Monoclinic PbZnSeTe from first principles

PbZnSeTe was derived from CdZnSeTe (Cc) by replacing Cd by Pb.

PBEsol: plane-wave DFT (VASP), gave the structure
HSE06: hybrid DFT (VASP), at the PBEsol geometry
PET-OMAD-S: machine-learned potential, relaxed for itself
r2SCAN: meta-GGA DFT (VASP), relaxed for itself

Computing times, on virtual CPUs of a shared Intel Xeon server
Method | k-points | One run
PBEsol (VASP) | 5×5×5 | 3.7 min on 1 CPU
r2SCAN (VASP) | 5×5×5 | 3.3 min on 6 CPUs
HSE06 (VASP) | 3×3×3 | 2.9 min on 16 CPUs
PET-OMAD-S | n/a | under 1 s on 1 CPU
One run is the wall time to compute the 8-atom cell from scratch, at fixed geometry with those k-points, plus any analysis of its bands, orbitals and charges, which differs between methods.

The cell's proportions changed by 60% as it relaxed. Spin-orbit coupling is left out of the properties listed below, though the crystal holds Pb and Te. A review of the runs doubts the volume per atom, band gap and harmonic-mean hole mass from r2SCAN (VASP), as this method may have relaxed the cell to another structure than the given one.

The crystal is monoclinic (Cc). Its primitive cell in extended XYZ format, in Å:
8
Lattice="4.3686 -5.4474 -0.0094 4.3686 5.4474 -0.0094 -4.3081 0 4.7791" pbc="T T T"
Zn 2.403 -1.19 2.32
Zn 0.249 1.19 4.709
Se 4.419 -1.042 0.961
Se 2.265 1.042 3.351
Pb 4.313 -4.064 0.531
Pb 2.159 4.064 2.921
Te 2.449 -3.741 3.314
Te 4.603 3.741 0.924

Zn has 2 Se at 2.44 to 2.46 and 2 Te at 2.62 to 2.74 Å.

At 0 K, PET-OMAD-S finds no imaginary vibration in a supercell of 64 atoms.

Property | PBEsol | HSE06 | PET-OMAD-S | r2SCAN
Band gap (eV) | 0.79 | 1.40 | n/a | 1.43
Formation energy (eV/atom) | −0.380 | n/a | −0.391 | −0.538
Volume per atom (Å³) | 28.38 | n/a | 28.23 | 30.21
Bulk modulus (GPa) | n/a | n/a | 33 | n/a
Harmonic-mean hole mass (m_e) | 0.38 | n/a | n/a | 0.49

In PBEsol the gap is indirect; the valence edge is mainly Te p and Se p.